Relaxed structures: Ni2Al5

Films of Ni2Al5 with (11-20) faces were cut to different thicknesses. Each has the bulk's composition, and bare surfaces. The in-plane lattice was held at the bulk's, and all atoms relaxed.

The (11-20) surface of Ni2Al5 (R-3m), 4.2 Å film, relaxed in LDA (VASP):
21
Lattice="14.2023 -0.0008 0 -0.5481 4.8023 0 0 0 15.7907" pbc="T T F"
Al 7.101 0 6.436
Al 12.929 0.544 6.43
Al 0.725 4.258 6.43
Al 4.621 1.365 6.45
Al 9.034 3.437 6.45
Ni 10.98 1.993 6.685
Ni 2.675 2.809 6.685
Ni 2.952 0.404 7.895
Al 9.24 0.99 7.895
Al 0.941 1.784 7.895
Al 6.827 2.401 7.895
Al 12.713 3.017 7.895
Al 4.415 3.811 7.895
Ni 10.702 4.398 7.895
Ni 10.98 1.993 9.106
Ni 2.675 2.809 9.106
Al 4.621 1.365 9.34
Al 9.034 3.437 9.34
Al 7.101 0 9.355
Al 12.929 0.544 9.361
Al 0.725 4.258 9.361

The (11-20) surface of Ni2Al5 (R-3m), 5.6 Å film, relaxed in LDA (VASP):
28
Lattice="14.2023 -0.0008 0 -0.5481 4.8023 0 0 0 17.1861" pbc="T T F"
Al 7.101 0 6.403
Al 4.59 1.38 6.42
Al 9.064 3.421 6.42
Al 12.942 0.616 6.465
Al 0.712 4.186 6.465
Ni 10.976 1.994 6.878
Ni 2.679 2.807 6.878
Ni 2.953 0.396 7.8
Al 6.827 2.401 7.778
Ni 10.701 4.406 7.8
Al 9.23 0.933 7.905
Al 0.928 1.72 7.881
Al 12.726 3.082 7.881
Al 4.424 3.869 7.905
Al 13 0.681 9.305
Al 4.698 1.467 9.281
Al 8.956 3.334 9.281
Al 0.654 4.121 9.305
Al 7.101 0 9.408
Ni 10.975 2.005 9.386
Ni 2.679 2.797 9.386
Ni 2.953 0.406 10.309
Ni 10.702 4.395 10.309
Al 0.986 1.785 10.721
Al 12.668 3.017 10.721
Al 9.338 1.02 10.766
Al 6.827 2.401 10.783
Al 4.316 3.781 10.766

The (11-20) surface of Ni2Al5 (R-3m), 7.0 Å film, relaxed in LDA (VASP):
35
Lattice="14.2023 -0.0008 0 -0.5481 4.8023 0 0 0 18.5814" pbc="T T F"
Al 7.101 0 6.489
Al 12.897 0.658 6.486
Al 4.591 1.357 6.463
Al 9.064 3.445 6.463
Al 0.757 4.144 6.486
Ni 10.979 2.045 6.837
Ni 2.675 2.757 6.837
Al 6.827 2.401 7.825
Ni 2.965 0.355 7.904
Al 9.231 1.005 7.876
Al 0.922 1.69 7.869
Al 12.733 3.112 7.869
Al 4.424 3.796 7.876
Ni 10.69 4.447 7.904
Al 7.101 0 9.291
Al 12.925 0.708 9.291
Al 4.672 1.402 9.291
Ni 10.96 2.077 9.291
Ni 2.694 2.724 9.291
Al 8.982 3.4 9.291
Al 0.729 4.093 9.291
Ni 2.965 0.355 10.677
Al 9.231 1.005 10.706
Al 0.922 1.69 10.713
Al 12.733 3.112 10.713
Al 4.424 3.796 10.706
Ni 10.69 4.447 10.677
Al 6.827 2.401 10.757
Ni 10.979 2.045 11.744
Ni 2.675 2.757 11.744
Al 7.101 0 12.093
Al 12.897 0.658 12.095
Al 4.591 1.357 12.118
Al 9.064 3.445 12.118
Al 0.757 4.144 12.095
